Relaxed structures: Rh3Co7

Films of Rh3Co7 with (110) faces were cut to different thicknesses. Each has the bulk's composition, and bare surfaces. Indices refer to the conventional cell of the ordered crystal (Amm2). The in-plane lattice was held at the bulk's, and all atoms relaxed.

The (110) surface of Rh3Co7 (Amm2), 3.9 Å film, spin-polarized, relaxed in PBEsol:
20
Lattice="13.4416 0 0 0 4.4186 0 0 0 16.4962" pbc="T T F"
Rh 3.208 4.162 6.522
Co 9.5 3.376 6.794
Co 1.957 1.923 6.921
Co 8.451 1.151 7.114
Rh 0.681 4.118 7.16
Co 7.245 3.393 7.465
Co 12.935 1.896 7.597
Co 6.092 1.176 7.765
Rh 11.624 4.076 7.986
Co 4.897 3.45 8.117
Co 3.678 1.241 8.38
Rh 10.393 1.867 8.51
Co 2.483 3.385 8.731
Co 9.082 4.105 8.899
Co 1.331 1.184 9.031
Rh 7.895 1.909 9.336
Co 0.124 3.36 9.382
Co 6.618 4.132 9.575
Co 12.517 1.166 9.702
Rh 5.368 1.953 9.974

The (110) surface of Rh3Co7 (Amm2), 3.9 Å film, spin-polarized, relaxed in r2SCAN:
20
Lattice="13.5798 0 0 0 4.4603 0 0 0 16.4962" pbc="T T F"
Rh 3.27 4.205 6.494
Co 9.59 3.398 6.817
Co 2.001 1.947 6.873
Rh 0.69 4.152 7.093
Co 8.527 1.15 7.175
Co 7.336 3.417 7.537
Co 13.015 1.9 7.571
Co 6.135 1.206 7.812
Rh 11.745 4.098 7.975
Co 4.949 3.519 8.129
Co 3.715 1.289 8.367
Rh 10.499 1.868 8.521
Co 2.528 3.436 8.684
Co 9.229 4.13 8.926
Co 1.328 1.187 8.959
Co 0.136 3.38 9.321
Rh 7.973 1.922 9.404
Co 6.662 4.177 9.623
Co 12.653 1.168 9.679
Rh 5.393 1.974 10.003

The (110) surface of Rh3Co7 (Amm2), 5.8 Å film, spin-polarized, relaxed in PBEsol:
30
Lattice="13.4416 0 0 0 4.4186 0 0 0 18.4388" pbc="T T F"
Co 9.328 3.527 6.594
Rh 3.312 4.119 6.729
Co 8.25 1.237 6.912
Co 2.041 1.883 7.105
Rh 0.774 4.084 7.258
Co 7.134 3.452 7.402
Co 12.983 1.875 7.619
Rh 11.681 4.079 7.765
Co 5.987 1.163 7.868
Rh 10.39 1.859 8.078
Co 4.925 3.35 8.368
Co 3.704 1.186 8.671
Co 9.135 4.16 8.755
Co 2.484 3.337 8.944
Co 1.236 1.175 9.219
Rh 7.957 1.944 9.219
Co 13.43 3.337 9.495
Co 6.779 4.16 9.683
Co 12.211 1.186 9.768
Co 10.989 3.35 10.071
Rh 5.525 1.859 10.361
Co 9.928 1.163 10.571
Rh 4.233 4.079 10.674
Co 2.931 1.875 10.82
Co 8.781 3.452 11.037
Rh 1.698 4.084 11.181
Co 0.432 1.883 11.334
Co 7.665 1.237 11.527
Rh 12.602 4.119 11.71
Co 6.586 3.527 11.845

The (110) surface of Rh3Co7 (Amm2), 5.8 Å film, spin-polarized, relaxed in r2SCAN:
30
Lattice="13.5798 0 0 0 4.4603 0 0 0 18.4388" pbc="T T F"
Co 9.435 3.648 6.569
Co 8.272 1.333 6.847
Rh 3.447 4.157 6.763
Co 2.208 1.897 7.13
Rh 0.845 4.131 7.25
Co 7.205 3.529 7.432
Co 13.128 1.882 7.583
Rh 11.81 4.088 7.701
Co 6.012 1.17 7.871
Rh 10.47 1.848 7.951
Co 4.965 3.303 8.436
Co 3.763 1.15 8.761
Co 9.268 4.177 8.76
Co 2.526 3.379 8.984
Co 1.249 1.219 9.219
Rh 8.039 1.911 9.219
Co 13.552 3.379 9.455
Co 12.315 1.15 9.678
Co 6.81 4.177 9.679
Co 11.113 3.303 10.003
Rh 5.607 1.848 10.488
Co 10.066 1.17 10.568
Rh 4.268 4.088 10.738
Co 2.949 1.882 10.856
Co 8.872 3.529 11.007
Rh 1.653 4.131 11.189
Co 0.29 1.897 11.309
Co 7.806 1.333 11.591
Rh 12.631 4.157 11.676
Co 6.643 3.648 11.87

The (110) surface of Rh3Co7 (Amm2), 7.8 Å film, spin-polarized, relaxed in PBEsol:
40
Lattice="13.4416 0 0 0 4.4186 0 0 0 20.3815" pbc="T T F"
Rh 3.122 4.112 6.56
Co 9.464 3.439 6.709
Co 8.413 1.154 6.979
Co 1.883 1.898 7.016
Rh 0.65 4.106 7.311
Co 7.233 3.4 7.387
Co 6.089 1.146 7.704
Co 12.914 1.891 7.771
Co 4.924 3.405 8.027
Rh 11.638 4.109 7.99
Rh 10.419 1.874 8.349
Co 3.683 1.238 8.391
Co 2.461 3.354 8.814
Co 9.139 4.134 8.874
Co 1.251 1.221 9.2
Rh 7.961 1.919 9.238
Co 13.429 3.352 9.609
Co 6.74 4.151 9.621
Co 12.275 1.169 10.006
Rh 5.517 1.953 10.006
Co 10.978 3.378 10.376
Rh 4.295 4.162 10.375
Co 9.824 1.143 10.773
Co 3.071 1.942 10.76
Rh 1.851 4.128 11.143
Co 8.561 3.43 11.182
Co 0.673 1.924 11.507
Co 7.351 1.145 11.568
Co 6.129 3.447 11.991
Rh 12.834 4.083 12.033
Co 4.887 1.195 12.354
Rh 11.615 1.899 12.392
Co 10.34 4.1 12.611
Co 3.723 3.356 12.678
Co 2.579 1.191 12.995
Rh 9.162 1.896 13.071
Co 1.398 3.364 13.403
Co 7.929 4.107 13.365
Co 0.348 1.23 13.673
Rh 6.69 1.903 13.822
